Relaxed structures from a DFT study of interstitial H in Dy2O3 (Ia-3)

They can include metastable forms and reference structures, such as a clean host or a free molecule. Learned potentials proposed many of the starting structures, and made any amorphous part.

A periodic cell (Dy32HO48, charge +1), relaxed in r2SCAN:
81
Lattice="0 0 -10.5989 0 10.5989 0 10.5989 0 0" pbc="T T T"
Dy 7.925 2.289 -10.582
Dy 2.67 2.998 -10.59
Dy 0.01 5.324 -10.57
Dy 7.948 7.605 -10.596
Dy 2.656 8.272 -10.59
Dy 10.594 10.577 -10.583
O 3.807 1.366 -9.565
O 6.796 3.919 -9.553
O 9.105 9.222 -9.553
O 1.505 6.67 -9.541
O 9.551 1.486 -9.224
O 1.05 3.8 -9.224
O 6.348 6.787 -9.233
O 4.259 9.091 -9.238
O 6.67 1.033 -9.107
O 3.931 4.253 -9.105
O 9.229 6.347 -9.095
O 1.375 9.545 -9.1
Dy 5.308 2.651 -8.304
Dy 0.005 7.937 -8.295
Dy 3.002 10.585 -7.965
Dy 8.279 10.587 -7.958
Dy 2.318 5.299 -7.945
Dy 7.612 5.291 -7.949
Dy 0.005 2.642 -7.617
Dy 5.303 7.938 -7.614
O 1.392 1.038 -6.798
O 9.23 4.241 -6.789
O 3.932 6.34 -6.785
O 6.67 9.545 -6.788
O 4.285 1.487 -6.69
O 6.347 3.792 -6.672
O 1.052 6.799 -6.665
O 9.541 9.074 -6.684
O 6.801 6.665 -6.351
O 3.805 9.221 -6.353
O 9.118 1.347 -6.341
O 1.5 3.923 -6.344
Dy 2.734 2.335 -5.38
Dy 10.586 10.504 -5.385
Dy 7.944 2.967 -5.31
Dy 0.01 5.311 -5.312
Dy 5.318 5.303 -5.298
Dy 2.666 7.608 -5.296
Dy 7.935 8.271 -5.295
Dy 5.3 10.575 -5.301
H 0.226 2.406 -4.389
O 6.777 1.359 -4.256
O 3.824 3.931 -4.269
O 9.101 6.642 -4.247
O 1.512 9.277 -4.245
O 0.871 1.704 -4.053
O 9.655 3.69 -3.948
O 4.263 6.792 -3.925
O 6.346 9.094 -3.926
O 3.861 1.064 -3.826
O 6.706 4.235 -3.804
O 1.376 6.359 -3.804
O 9.238 9.546 -3.823
Dy 5.3 2.646 -2.995
Dy 0.002 7.946 -2.983
Dy 2.996 5.301 -2.651
Dy 7.613 10.593 -2.653
Dy 8.292 5.297 -2.64
Dy 2.346 10.564 -2.605
Dy 5.31 7.934 -2.308
Dy 10.562 2.691 -2.135
O 9.215 1.033 -1.464
O 1.379 4.28 -1.459
O 6.689 6.331 -1.509
O 3.917 9.554 -1.512
O 6.337 1.485 -1.378
O 4.256 3.803 -1.38
O 9.558 6.796 -1.37
O 1.055 9.095 -1.366
O 1.497 1.373 -1.082
O 6.794 9.219 -1.051
O 9.093 3.938 -1.014
O 3.814 6.669 -1.048
Dy 5.309 5.294 -0.003
Dy 5.306 10.59 -0.001

A periodic cell (Dy32HO48, charge -1), relaxed in r2SCAN:
81
Lattice="0 0 -10.5989 0 10.5989 0 10.5989 0 0" pbc="T T T"
Dy 0.112 0.111 -10.492
Dy 2.57 2.925 -10.515
O 3.92 1.389 -9.609
O 6.791 3.933 -9.562
O 1.491 6.676 -9.572
O 9.122 9.245 -9.55
H 1.434 1.435 -9.171
O 9.462 1.517 -9.218
O 0.996 3.919 -9.216
O 6.333 6.803 -9.235
O 4.249 9.119 -9.244
O 6.676 1.032 -9.112
O 3.912 4.247 -9.09
O 9.212 6.355 -9.118
O 1.388 9.46 -9.087
Dy 5.313 2.646 -8.309
Dy 10.589 7.944 -8.295
Dy 2.928 0.089 -8.035
Dy 2.295 5.312 -7.958
Dy 7.613 5.298 -7.957
Dy 8.284 10.597 -7.957
Dy 0.091 2.57 -7.677
Dy 5.275 7.969 -7.618
O 9.243 4.246 -6.823
O 3.926 6.354 -6.798
O 6.662 9.55 -6.803
O 1.39 0.995 -6.685
O 4.247 1.515 -6.693
O 6.355 3.807 -6.679
O 1.042 6.79 -6.671
O 9.542 9.091 -6.667
O 9.12 1.361 -6.356
O 1.516 3.911 -6.358
O 6.789 6.672 -6.352
O 3.783 9.241 -6.358
Dy 5.284 0.001 -5.324
Dy 2.647 2.295 -5.292
Dy 7.969 2.987 -5.33
Dy 0.001 5.28 -5.321
Dy 5.295 5.295 -5.31
Dy 2.648 7.612 -5.307
Dy 7.942 8.285 -5.304
Dy 10.591 10.591 -5.287
O 6.805 1.37 -4.272
O 3.808 3.926 -4.25
O 9.106 6.665 -4.27
O 1.488 9.211 -4.25
O 1.033 1.491 -3.928
O 9.551 3.801 -3.943
O 4.253 6.789 -3.932
O 6.337 9.105 -3.939
O 3.934 1.042 -3.814
O 6.673 4.252 -3.816
O 1.37 6.333 -3.801
O 9.218 9.533 -3.794
Dy 5.298 2.648 -2.992
Dy 0.004 7.952 -2.982
Dy 7.623 0.003 -2.653
Dy 8.286 5.301 -2.663
Dy 2.31 10.588 -2.662
Dy 2.987 5.273 -2.636
Dy 10.597 2.647 -2.321
Dy 5.302 7.941 -2.319
O 9.246 1.054 -1.482
O 1.361 4.248 -1.485
O 6.667 6.336 -1.5
O 3.938 9.542 -1.513
O 6.356 1.487 -1.393
O 4.247 3.781 -1.363
O 9.534 6.81 -1.387
O 1.056 9.121 -1.36
O 1.518 1.387 -1.144
O 9.091 3.937 -1.062
O 3.802 6.661 -1.054
O 6.811 9.218 -1.071
Dy 7.944 2.309 -0.016
Dy 5.279 5.282 -0.004
Dy 10.591 5.317 -0.015
Dy 7.952 7.622 -0.003
Dy 2.648 8.283 -0.008
Dy 5.318 10.589 -0.013

A periodic cell (Dy32HO48, atomic moments summing to 0.7 μB), relaxed in r2SCAN:
81
Lattice="0 0 -10.5989 0 10.5989 0 10.5989 0 0" pbc="T T T"
Dy 0.025 0.025 -10.579
Dy 2.633 2.985 -10.59
O 3.839 1.374 -9.577
O 6.793 3.929 -9.561
O 1.494 6.671 -9.562
O 9.11 9.233 -9.556
H 1.426 1.425 -9.18
O 9.521 1.505 -9.226
O 1.028 3.838 -9.23
O 6.343 6.797 -9.233
O 4.254 9.106 -9.235
O 6.672 1.042 -9.111
O 3.922 4.25 -9.106
O 9.222 6.347 -9.112
O 1.379 9.52 -9.1
Dy 5.305 2.652 -8.298
Dy 10.593 7.943 -8.294
Dy 2.986 0.015 -7.972
Dy 2.307 5.304 -7.952
Dy 7.608 5.298 -7.956
Dy 8.287 10.595 -7.952
Dy 0.015 2.632 -7.619
Dy 5.295 7.95 -7.614
O 1.375 1.027 -6.766
O 9.23 4.252 -6.805
O 3.927 6.345 -6.8
O 6.669 9.551 -6.801
O 4.251 1.499 -6.683
O 6.346 3.804 -6.678
O 1.045 6.792 -6.675
O 9.549 9.098 -6.674
O 9.107 1.369 -6.35
O 1.5 3.921 -6.354
O 6.795 6.671 -6.351
O 3.8 9.229 -6.352
Dy 5.298 -0.001 -5.309
Dy 2.653 2.306 -5.3
Dy 7.951 2.99 -5.31
Dy 0 5.295 -5.307
Dy 5.3 5.299 -5.306
Dy 2.65 7.607 -5.306
Dy 7.946 8.288 -5.303
Dy 10.591 10.592 -5.296
O 6.798 1.371 -4.262
O 3.805 3.926 -4.259
O 9.105 6.671 -4.262
O 1.493 9.221 -4.258
O 1.043 1.494 -3.934
O 9.552 3.803 -3.936
O 4.254 6.794 -3.934
O 6.344 9.104 -3.934
O 3.93 1.044 -3.812
O 6.672 4.254 -3.81
O 1.372 6.342 -3.807
O 9.225 9.548 -3.805
Dy 5.299 2.649 -2.997
Dy 0.002 7.948 -2.993
Dy 7.612 0.001 -2.656
Dy 2.991 5.294 -2.654
Dy 8.288 5.301 -2.659
Dy 2.311 10.592 -2.662
Dy 10.597 2.652 -2.319
Dy 5.302 7.946 -2.317
O 9.234 1.048 -1.496
O 1.37 4.254 -1.498
O 6.671 6.343 -1.5
O 3.93 9.549 -1.506
O 6.347 1.493 -1.383
O 4.253 3.799 -1.375
O 9.549 6.799 -1.38
O 1.049 9.109 -1.371
O 1.505 1.378 -1.084
O 9.099 3.93 -1.056
O 3.804 6.668 -1.054
O 6.8 9.224 -1.056
Dy 7.944 2.31 -0.013
Dy 5.296 5.297 -0.006
Dy 10.593 5.309 -0.014
Dy 7.949 7.611 -0.004
Dy 2.653 8.285 -0.009
Dy 5.31 10.59 -0.012

A periodic cell (Dy64HO96, charge +1), relaxed in r2SCAN:
161
Lattice="-10.5989 -10.5989 0 -10.5989 0 -10.5989 0 -10.5989 -10.5989" pbc="T T T"
O -12.1 -11.965 -20.155
O -14.855 -14.4 -19.831
O -17.269 -16.941 -19.705
Dy -12.926 -10.597 -18.566
Dy -13.595 -15.894 -18.542
Dy -15.903 -13.246 -18.212
Dy -10.596 -7.952 -18.224
O -17.271 -14.852 -17.394
O -14.532 -11.641 -17.395
O -9.208 -9.554 -17.399
O -16.912 -19.705 -17.291
O -14.858 -17.39 -17.269
O -11.662 -12.114 -17.29
O -19.7 -17.275 -16.948
O -14.405 -14.52 -16.945
O -12.076 -9.244 -16.942
Dy -10.613 -10.691 -15.99
Dy -7.863 -8.259 -15.983
Dy -13.254 -18.205 -15.894
Dy -15.89 -15.885 -15.895
Dy -10.601 -15.89 -15.893
Dy -18.547 -13.587 -15.897
Dy -13.268 -12.91 -15.894
H -10.354 -8.209 -14.997
O -14.427 -19.827 -14.851
O -17.388 -17.26 -14.867
O -14.405 -9.232 -14.857
O -12.096 -14.514 -14.848
O -9.088 -11.91 -14.844
O -9.722 -8.898 -14.653
O -11.647 -17.385 -14.527
O -16.945 -14.398 -14.524
O -14.852 -12.092 -14.524
O -11.553 -6.896 -14.541
O -14.53 -16.944 -14.394
O -19.828 -14.856 -14.403
O -9.226 -14.824 -14.397
O -11.959 -11.629 -14.423
O -6.742 -9.529 -14.428
Dy -15.906 -18.542 -13.593
Dy -10.603 -13.24 -13.582
Dy -18.207 -15.889 -13.247
Dy -12.908 -15.894 -13.245
Dy -13.586 -10.598 -13.25
Dy -8.258 -10.625 -13.204
Dy -2.993 -10.596 -13.249
Dy -12.907 -5.295 -13.24
Dy -10.601 -18.544 -12.912
Dy -5.293 -13.256 -12.904
Dy -15.898 -13.246 -12.905
Dy -10.643 -7.896 -12.731
O -11.977 -20.148 -12.1
O -9.228 -16.939 -12.101
O -14.526 -14.85 -12.092
O -17.271 -11.642 -12.095
O -6.683 -11.637 -12.106
O -11.982 -9.558 -12.057
O -9.225 -6.312 -12.051
O -11.64 -14.392 -11.971
O -20.157 -12.097 -11.97
O -9.545 -12.092 -11.961
O -14.852 -9.102 -11.973
O -4.268 -9.104 -11.975
O -6.351 -6.793 -11.973
O -11.648 -3.802 -11.964
O -9.106 -9.214 -11.684
O -12.096 -17.266 -11.644
O -17.396 -14.524 -11.643
O -6.791 -14.523 -11.646
O -14.398 -11.97 -11.645
O -3.813 -11.968 -11.645
O -12.107 -6.658 -11.611
Dy -7.948 -18.204 -10.609
Dy -15.896 -15.893 -10.6
Dy -10.6 -15.898 -10.603
Dy -5.302 -15.897 -10.6
Dy -13.249 -13.59 -10.598
Dy -18.546 -12.903 -10.605
Dy -7.949 -12.921 -10.582
Dy -15.898 -10.601 -10.606
Dy -10.606 -10.613 -10.576
Dy -5.297 -10.593 -10.59
Dy -13.271 -8.306 -10.571
Dy -2.656 -8.285 -10.609
Dy -7.938 -7.592 -10.582
Dy -10.592 -5.264 -10.565
Dy -13.253 -2.982 -10.596
O -9.103 -14.527 -9.551
O -17.389 -9.223 -9.562
O -6.805 -9.226 -9.557
O -14.402 -6.667 -9.552
O -3.808 -6.672 -9.554
O -12.093 -11.971 -9.548
O -9.097 -3.92 -9.54
O -9.551 -17.394 -9.232
O -14.852 -14.404 -9.224
O -16.94 -12.099 -9.231
O -6.348 -12.093 -9.232
O -11.638 -9.103 -9.216
O -1.056 -9.101 -9.231
O -9.558 -6.792 -9.216
O -11.969 -14.855 -9.101
O -9.227 -11.647 -9.097
O -14.523 -9.559 -9.1
O -3.936 -9.55 -9.107
O -6.675 -6.339 -9.099
O -11.977 -4.243 -9.094
O -9.228 -1.039 -9.104
Dy -10.603 -13.252 -8.285
Dy -15.888 -7.942 -8.305
Dy -5.304 -7.945 -8.288
Dy -10.595 -2.65 -8.303
Dy -8.287 -15.894 -7.957
Dy -18.196 -10.605 -7.97
Dy -2.987 -5.304 -7.951
Dy -12.906 -10.601 -7.936
Dy -7.61 -10.596 -7.941
Dy -8.288 -5.296 -7.933
Dy -10.601 -7.945 -7.591
Dy -5.296 -2.653 -7.606
O -14.528 -11.645 -6.785
O -9.229 -9.552 -6.79
O -1.368 -6.356 -6.793
O -11.976 -6.336 -6.789
O -6.671 -4.25 -6.783
O -9.554 -14.407 -6.67
O -11.648 -12.101 -6.665
O -6.348 -9.1 -6.671
O -4.252 -6.802 -6.671
O -9.553 -3.783 -6.664
O -6.798 -11.972 -6.346
O -12.102 -9.227 -6.335
O -9.104 -6.662 -6.334
O -3.8 -3.931 -6.346
O -6.799 -1.369 -6.35
Dy -10.591 -15.886 -5.311
Dy -13.25 -12.912 -5.295
Dy -10.601 -10.598 -5.293
Dy -5.309 -10.597 -5.299
Dy -7.951 -8.287 -5.293
Dy -2.655 -7.624 -5.309
Dy -5.292 -5.3 -5.297
Dy -7.94 -2.984 -5.295
Dy -5.299 -0.015 -5.299
O -9.107 -11.973 -4.252
O -6.786 -6.667 -4.254
O -1.501 -3.954 -4.251
O -9.556 -9.103 -3.926
O -6.338 -3.801 -3.925
O -4.262 -1.496 -3.924
O -11.977 -11.655 -3.799
O -6.674 -9.551 -3.8
O -3.896 -6.355 -3.809
Dy -10.598 -13.249 -2.987
Dy -5.3 -7.951 -2.994
Dy -7.609 -5.299 -2.653
Dy -8.294 -10.598 -2.649
O -3.916 -4.261 -1.508
O -6.339 -6.79 -1.377
O -9.107 -9.224 -1.046
Dy -10.602 -10.595 -0.009

A periodic cell (Dy64HO96, charge -1), relaxed in r2SCAN:
161
Lattice="-10.5989 -10.5989 0 -10.5989 0 -10.5989 0 -10.5989 -10.5989" pbc="T T T"
Dy -21.09 -21.089 -21.09
O -12.074 -11.956 -20.139
H -19.764 -19.767 -19.763
O -14.854 -14.398 -19.827
O -17.281 -16.948 -19.679
Dy -13.594 -15.896 -18.552
Dy -12.918 -10.597 -18.549
Dy -10.512 -8.024 -18.27
Dy -15.9 -13.249 -18.206
O -17.268 -14.844 -17.387
O -14.533 -11.649 -17.393
O -16.948 -19.679 -17.281
O -14.844 -17.387 -17.268
O -11.651 -12.105 -17.259
O -9.207 -9.598 -17.268
O -19.679 -17.281 -16.948
O -14.403 -14.526 -16.943
O -12.078 -9.238 -16.945
Dy -13.249 -18.206 -15.9
Dy -15.901 -15.901 -15.901
Dy -18.552 -13.594 -15.896
Dy -13.253 -12.909 -15.894
Dy -10.609 -10.603 -15.875
Dy -7.952 -8.301 -15.881
O -14.398 -19.827 -14.854
O -12.093 -14.53 -14.862
O -14.397 -9.225 -14.862
O -17.387 -17.268 -14.844
O -9.103 -11.981 -14.834
O -11.649 -17.393 -14.533
O -16.943 -14.403 -14.526
O -14.862 -12.093 -14.53
O -9.556 -9.109 -14.491
O -11.64 -6.798 -14.529
O -14.526 -16.943 -14.403
O -19.827 -14.854 -14.398
O -9.225 -14.863 -14.397
O -11.979 -11.663 -14.385
O -6.669 -9.558 -14.397
Dy -15.896 -18.552 -13.594
Dy -10.599 -13.255 -13.588
Dy -12.909 -15.894 -13.253
Dy -13.588 -10.599 -13.255
Dy -12.908 -5.295 -13.254
Dy -18.206 -15.9 -13.249
Dy -8.292 -10.602 -13.243
Dy -2.976 -10.596 -13.238
Dy -10.597 -18.549 -12.918
Dy -15.894 -13.253 -12.909
Dy -5.295 -13.253 -12.908
Dy -10.598 -7.948 -12.902
O -11.956 -20.139 -12.074
O -9.238 -16.945 -12.078
O -14.53 -14.862 -12.093
O -17.259 -11.651 -12.105
O -6.671 -11.649 -12.097
O -11.966 -9.555 -12.097
O -9.225 -6.345 -12.094
O -11.663 -14.385 -11.98
O -20.139 -12.074 -11.956
O -9.555 -12.097 -11.966
O -14.834 -9.103 -11.981
O -4.261 -9.109 -11.976
O -6.34 -6.8 -11.969
O -11.642 -3.803 -11.969
O -12.105 -17.259 -11.652
O -14.385 -11.98 -11.663
O -17.393 -14.533 -11.649
O -6.798 -14.529 -11.64
O -3.803 -11.969 -11.642
O -9.101 -9.228 -11.633
O -12.096 -6.671 -11.649
Dy -10.604 -15.875 -10.609
Dy -13.255 -13.588 -10.599
Dy -18.549 -12.918 -10.598
Dy -7.948 -12.902 -10.598
Dy -15.875 -10.608 -10.604
Dy -10.599 -10.599 -10.6
Dy -5.304 -10.598 -10.601
Dy -13.243 -8.292 -10.602
Dy -2.661 -8.285 -10.604
Dy -7.949 -7.605 -10.599
Dy -10.601 -5.304 -10.598
Dy -5.302 -5.295 -10.593
Dy -13.237 -2.976 -10.596
Dy -8.025 -18.27 -10.512
O -9.109 -14.491 -9.556
O -12.097 -11.966 -9.556
O -17.268 -9.207 -9.598
O -6.803 -9.225 -9.556
O -14.397 -6.669 -9.559
O -3.812 -6.665 -9.552
O -9.102 -3.956 -9.563
O -9.598 -17.268 -9.207
O -14.863 -14.397 -9.225
O -16.945 -12.077 -9.239
O -6.345 -12.094 -9.225
O -11.632 -9.101 -9.228
O -1.147 -9.081 -9.209
O -9.555 -6.803 -9.225
O -11.981 -14.834 -9.104
O -9.228 -11.633 -9.101
O -14.491 -9.556 -9.109
O -3.956 -9.563 -9.101
O -6.674 -6.347 -9.1
O -11.976 -4.261 -9.11
O -9.209 -1.146 -9.081
Dy -10.602 -13.243 -8.292
Dy -15.881 -7.952 -8.301
Dy -5.298 -7.949 -8.29
Dy -10.604 -2.661 -8.285
Dy -8.301 -15.881 -7.952
Dy -18.269 -10.512 -8.024
Dy -12.902 -10.597 -7.949
Dy -7.605 -10.599 -7.949
Dy -8.29 -5.298 -7.95
Dy -2.981 -5.305 -7.945
Dy -10.599 -7.949 -7.605
Dy -5.323 -2.629 -7.612
O -14.529 -11.64 -6.798
O -9.225 -9.556 -6.803
O -1.354 -6.359 -6.814
O -11.969 -6.34 -6.8
O -6.672 -4.253 -6.796
O -9.558 -14.397 -6.669
O -11.649 -12.096 -6.671
O -6.347 -9.1 -6.675
O -4.254 -6.796 -6.672
O -9.552 -3.812 -6.665
O -6.814 -1.354 -6.359
O -6.8 -11.969 -6.34
O -12.094 -9.225 -6.345
O -9.1 -6.674 -6.347
O -3.805 -3.924 -6.347
Dy -13.254 -12.908 -5.296
Dy -10.598 -10.601 -5.304
Dy -5.295 -10.593 -5.302
Dy -7.949 -8.29 -5.298
Dy -2.629 -7.612 -5.323
Dy -10.593 -5.302 -5.295
Dy -5.296 -5.296 -5.296
Dy 0 -5.317 -5.318
Dy -7.945 -2.981 -5.305
Dy -5.318 0.001 -5.317
O -9.109 -11.976 -4.261
O -6.796 -6.672 -4.253
O -1.491 -3.928 -4.258
O -9.563 -9.102 -3.957
O -6.347 -3.805 -3.924
O -4.257 -1.491 -3.928
O -11.969 -11.642 -3.803
O -6.665 -9.552 -3.813
O -3.924 -6.347 -3.805
Dy -10.596 -13.238 -2.976
Dy -5.305 -7.945 -2.981
Dy -8.285 -10.604 -2.661
Dy -7.612 -5.322 -2.629
O -3.928 -4.257 -1.491
O -6.359 -6.814 -1.354
O -9.081 -9.209 -1.147
Dy -5.317 -5.318 0.001

A periodic cell (Dy32HO48, charge +1), relaxed in HSE06:
81
Lattice="0 0 -10.5989 0 10.5989 0 10.5989 0 0" pbc="T T T"
Dy 7.924 2.292 -10.582
Dy 2.67 2.995 -10.593
Dy 0.008 5.326 -10.57
Dy 2.658 8.27 -10.591
Dy 10.597 10.577 -10.586
O 3.804 1.364 -9.566
O 6.797 3.924 -9.555
O 9.103 9.225 -9.552
O 1.507 6.668 -9.541
O 9.554 1.488 -9.228
O 1.05 3.797 -9.227
O 6.349 6.789 -9.233
O 4.261 9.09 -9.239
O 6.667 1.031 -9.106
O 3.932 4.252 -9.104
O 9.229 6.347 -9.091
O 1.373 9.546 -9.098
Dy 5.311 2.651 -8.302
Dy 0.005 7.936 -8.293
Dy 2.999 10.585 -7.964
Dy 8.275 10.591 -7.955
Dy 2.321 5.299 -7.943
Dy 7.615 5.289 -7.948
Dy 0.003 2.642 -7.618
Dy 5.301 7.937 -7.615
O 1.391 1.04 -6.796
O 9.232 4.241 -6.789
O 3.934 6.339 -6.783
O 6.667 9.546 -6.789
O 4.286 1.486 -6.691
O 6.346 3.791 -6.669
O 1.051 6.802 -6.663
O 9.537 9.07 -6.683
O 6.803 6.663 -6.351
O 3.801 9.222 -6.352
O 9.12 1.345 -6.337
O 1.5 3.925 -6.343
Dy 2.738 2.338 -5.383
Dy 10.591 10.499 -5.387
Dy 7.944 2.966 -5.309
Dy 0.007 5.312 -5.308
Dy 5.321 5.303 -5.293
Dy 2.664 7.612 -5.294
Dy 7.932 8.268 -5.29
Dy 5.296 10.576 -5.297
H 0.241 2.393 -4.385
O 6.778 1.358 -4.258
O 3.82 3.933 -4.269
O 9.099 6.644 -4.248
O 1.515 9.28 -4.244
O 0.871 1.704 -4.059
O 9.654 3.69 -3.949
O 4.262 6.794 -3.926
O 6.343 9.094 -3.925
O 3.859 1.066 -3.825
O 6.704 4.233 -3.8
O 1.374 6.359 -3.801
O 9.241 9.55 -3.822
Dy 5.298 2.645 -2.996
Dy 0.001 7.947 -2.981
Dy 2.992 5.299 -2.652
Dy 7.616 10.594 -2.656
Dy 8.294 5.296 -2.644
Dy 2.348 10.564 -2.608
Dy 5.311 7.933 -2.309
Dy 10.56 2.695 -2.135
O 9.217 1.033 -1.468
O 1.376 4.28 -1.462
O 6.688 6.329 -1.511
O 3.921 9.553 -1.515
O 6.338 1.487 -1.378
O 4.258 3.801 -1.379
O 9.559 6.798 -1.369
O 1.057 9.093 -1.365
O 1.498 1.373 -1.089
O 6.798 9.222 -1.051
O 9.089 3.939 -1.014
O 3.81 6.667 -1.049
Dy 5.306 5.296 -0.004
Dy 7.95 7.607 0
Dy 5.305 10.59 -0.003

A periodic cell (Dy32HO48, charge -1), relaxed in HSE06:
81
Lattice="0 0 -10.5989 0 10.5989 0 10.5989 0 0" pbc="T T T"
Dy 0.12 0.121 -10.485
Dy 2.565 2.927 -10.51
O 3.929 1.389 -9.615
O 6.794 3.936 -9.564
O 1.493 6.675 -9.573
O 9.127 9.25 -9.555
H 1.442 1.437 -9.162
O 9.451 1.526 -9.217
O 0.99 3.929 -9.215
O 6.332 6.803 -9.237
O 4.25 9.118 -9.246
O 6.676 1.031 -9.111
O 3.914 4.247 -9.085
O 9.21 6.354 -9.118
O 1.387 9.451 -9.079
Dy 5.317 2.648 -8.306
Dy 10.585 7.938 -8.291
Dy 2.927 0.095 -8.039
Dy 2.299 5.316 -7.957
Dy 7.617 5.296 -7.956
Dy 8.282 10.594 -7.957
Dy 0.095 2.565 -7.678
Dy 5.274 7.968 -7.622
O 9.247 4.238 -6.828
O 3.929 6.354 -6.8
O 6.661 9.549 -6.805
O 1.389 0.989 -6.676
O 4.247 1.52 -6.692
O 6.355 3.804 -6.676
O 1.042 6.793 -6.668
O 9.542 9.087 -6.665
O 9.119 1.358 -6.356
O 1.521 3.912 -6.358
O 6.791 6.67 -6.352
O 3.777 9.246 -6.366
Dy 5.281 0.001 -5.328
Dy 2.649 2.299 -5.288
Dy 7.97 2.982 -5.33
Dy 0.002 5.277 -5.324
Dy 5.295 5.294 -5.31
Dy 2.65 7.616 -5.308
Dy 7.941 8.282 -5.302
Dy 10.585 10.588 -5.281
O 6.804 1.367 -4.273
O 9.107 6.663 -4.271
O 3.805 3.929 -4.25
O 1.488 9.21 -4.25
O 1.032 1.492 -3.929
O 9.551 3.799 -3.944
O 4.253 6.79 -3.935
O 6.335 9.106 -3.941
O 3.937 1.041 -3.811
O 6.67 4.252 -3.814
O 1.369 6.331 -3.801
O 9.219 9.527 -3.789
Dy 5.297 2.649 -2.988
Dy 0.006 7.95 -2.976
Dy 7.629 0.005 -2.654
Dy 8.282 5.302 -2.664
Dy 2.314 10.584 -2.666
Dy 2.983 5.274 -2.635
Dy 10.595 2.647 -2.323
Dy 5.302 7.94 -2.323
O 9.251 1.049 -1.479
O 1.358 4.249 -1.487
O 6.664 6.335 -1.499
O 3.94 9.541 -1.517
O 6.355 1.487 -1.395
O 4.24 3.777 -1.358
O 9.529 6.814 -1.387
O 1.05 9.126 -1.355
O 1.526 1.387 -1.153
O 9.088 3.94 -1.063
O 3.8 6.66 -1.054
O 6.815 9.218 -1.076
Dy 7.939 2.313 -0.021
Dy 5.277 5.28 -0.003
Dy 10.589 5.323 -0.02
Dy 7.951 7.628 -0.001
Dy 2.648 8.281 -0.011
Dy 5.324 10.585 -0.017

A periodic cell (Dy32HO48, net moment 1 μB), relaxed in HSE06:
81
Lattice="0 0 -10.5989 0 10.5989 0 10.5989 0 0" pbc="T T T"
Dy 0.013 0.012 -10.592
O 3.825 1.372 -9.574
O 6.797 3.929 -9.561
O 1.498 6.669 -9.563
O 9.104 9.231 -9.561
H 1.431 1.43 -9.174
O 9.532 1.506 -9.23
O 1.031 3.824 -9.233
O 6.342 6.8 -9.234
O 4.257 9.1 -9.234
O 6.67 1.042 -9.107
O 3.925 4.254 -9.106
O 9.225 6.344 -9.108
O 1.375 9.531 -9.098
Dy 5.302 2.651 -8.298
Dy 10.594 7.944 -8.294
Dy 2.993 0.004 -7.962
Dy 2.307 5.301 -7.953
Dy 7.607 5.299 -7.955
Dy 8.289 10.596 -7.954
Dy 0.005 2.642 -7.612
Dy 5.298 7.949 -7.612
O 1.373 1.03 -6.78
O 9.229 4.256 -6.805
O 3.928 6.343 -6.805
O 6.669 9.554 -6.805
O 4.255 1.498 -6.68
O 6.343 3.8 -6.677
O 1.044 6.796 -6.675
O 9.552 9.097 -6.674
O 1.499 3.924 -6.351
O 9.101 1.37 -6.348
O 6.798 6.669 -6.348
O 3.8 9.228 -6.348
Dy 2.652 2.306 -5.303
Dy 7.949 2.992 -5.307
Dy 0 5.298 -5.305
Dy 5.299 5.298 -5.306
Dy 2.65 7.606 -5.305
Dy 7.947 8.288 -5.304
Dy 5.3 10.598 -5.306
Dy 10.592 10.594 -5.298
O 6.801 1.371 -4.263
O 3.8 3.927 -4.261
O 9.101 6.67 -4.262
O 1.497 9.224 -4.261
O 1.042 1.497 -3.935
O 9.555 3.799 -3.936
O 4.257 6.798 -3.936
O 6.343 9.1 -3.935
O 3.93 1.043 -3.808
O 6.67 4.256 -3.807
O 1.372 6.341 -3.805
O 9.226 9.55 -3.802
Dy 5.3 2.649 -2.998
Dy 0.001 7.948 -2.996
Dy 7.609 0 -2.656
Dy 2.993 5.297 -2.656
Dy 8.289 5.3 -2.658
Dy 2.311 10.594 -2.66
Dy 10.597 2.65 -2.316
Dy 5.301 7.947 -2.316
O 9.232 1.044 -1.501
O 1.371 4.256 -1.504
O 6.67 6.343 -1.504
O 3.931 9.551 -1.508
O 6.344 1.497 -1.38
O 4.257 3.799 -1.376
O 9.551 6.802 -1.379
O 1.044 9.103 -1.373
O 1.507 1.375 -1.073
O 9.097 3.93 -1.053
O 3.8 6.668 -1.051
O 6.803 9.226 -1.054
Dy 7.945 2.31 -0.011
Dy 2.643 2.992 -0.001
Dy 5.299 5.299 -0.007
Dy 10.595 5.306 -0.013
Dy 7.949 7.608 -0.005
Dy 2.651 8.288 -0.008
Dy 5.307 10.591 -0.01
